Relaxed structures: BiFeO3

In BiFeO3, one Fe atom in 6 was replaced by Hf or Ta. All runs used one cell of 30 atoms, in which the atoms and the lattice relaxed.

Hf substituting for Fe in BiFeO3 (R3c), 1 in 6, spin-polarized, relaxed in r2SCAN:
30
Lattice="-2.8232 4.89 0 2.8232 4.89 0 0 0 -13.9648" pbc="T T T"
Bi 0 0 -13.815
O -1.128 2.113 -13.25
O 1.557 2.857 -13.25
O -0.429 4.81 -13.25
Fe 0 6.52 -12.391
Bi 0 3.26 -11.621
O 1.12 5.41 -10.964
O -1.522 6.105 -10.964
O 0.401 8.045 -10.964
Fe 0 0 -10.129
Bi 0 6.52 -9.342
O -0.37 1.548 -8.663
O 1.667 3.795 -8.663
O -1.297 4.436 -8.663
Fe 0 3.26 -7.811
Bi 0 0 -7.089
O 1.145 2.176 -6.338
O -1.511 2.811 -6.338
O 0.367 4.793 -6.338
Fe 0 6.52 -5.487
Bi 0 3.26 -4.786
O -1.128 5.435 -3.976
O 1.504 6.086 -3.976
O -0.376 8.039 -3.976
Hf 0 0 -3.039
Bi 0 6.52 -2.285
O 0.449 1.515 -1.581
O -1.736 3.743 -1.581
O 1.286 4.522 -1.581
Fe 0 3.26 -0.695

Hf substituting for Fe in BiFeO3 (R3c), 1 in 6, spin-polarized, relaxed in PBEsol:
30
Lattice="-2.8059 4.8599 0 2.8059 4.8599 0 0 0 -13.7565" pbc="T T T"
Bi 0 0 -13.535
O -1.1 2.085 -13.057
O 1.55 2.865 -13.057
O -0.45 4.77 -13.057
Fe 0 6.48 -12.221
Bi 0 3.24 -11.357
O 1.111 5.346 -10.818
O -1.537 6.085 -10.818
O 0.427 8.009 -10.818
Fe 0 0 -9.984
Bi 0 6.48 -9.153
O -0.41 1.533 -8.559
O 1.683 3.738 -8.559
O -1.273 4.449 -8.559
Fe 0 3.24 -7.721
Bi 0 0 -6.938
O 1.128 2.123 -6.275
O -1.531 2.822 -6.275
O 0.403 4.775 -6.275
Fe 0 6.48 -5.433
Bi 0 3.24 -4.684
O -1.1 5.364 -3.938
O 1.517 6.085 -3.938
O -0.417 7.991 -3.938
Hf 0 0 -2.991
Bi 0 6.48 -2.2
O 0.463 1.522 -1.559
O -1.719 3.698 -1.559
O 1.256 4.5 -1.559
Fe 0 3.24 -0.647

Ta substituting for Fe in BiFeO3 (R3c), 1 in 6, spin-polarized, relaxed in r2SCAN:
30
Lattice="-2.8287 4.8995 0 2.8287 4.8995 0 0 0 -13.8838" pbc="T T T"
Bi 0 0 -13.653
O -1.119 2.086 -13.212
O 1.581 2.887 -13.212
O -0.462 4.825 -13.212
Fe 0 6.533 -12.335
Bi 0 3.266 -11.565
O 1.117 5.4 -10.927
O -1.539 6.132 -10.927
O 0.422 8.066 -10.927
Fe 0 0 -10.079
Bi 0 6.533 -9.298
O -0.393 1.545 -8.624
O 1.688 3.787 -8.624
O -1.294 4.468 -8.624
Fe 0 3.266 -7.791
Bi 0 0 -7.052
O 1.117 2.171 -6.284
O -1.507 2.847 -6.284
O 0.39 4.781 -6.284
Fe 0 6.533 -5.502
Bi 0 3.266 -4.781
O -1.223 5.451 -3.886
O 1.548 6.014 -3.886
O -0.325 8.132 -3.886
Ta 0 0 -2.984
Bi 0 6.533 -2.19
O 0.486 1.467 -1.596
O -1.802 3.745 -1.596
O 1.316 4.587 -1.596
Fe 0 3.266 -0.696
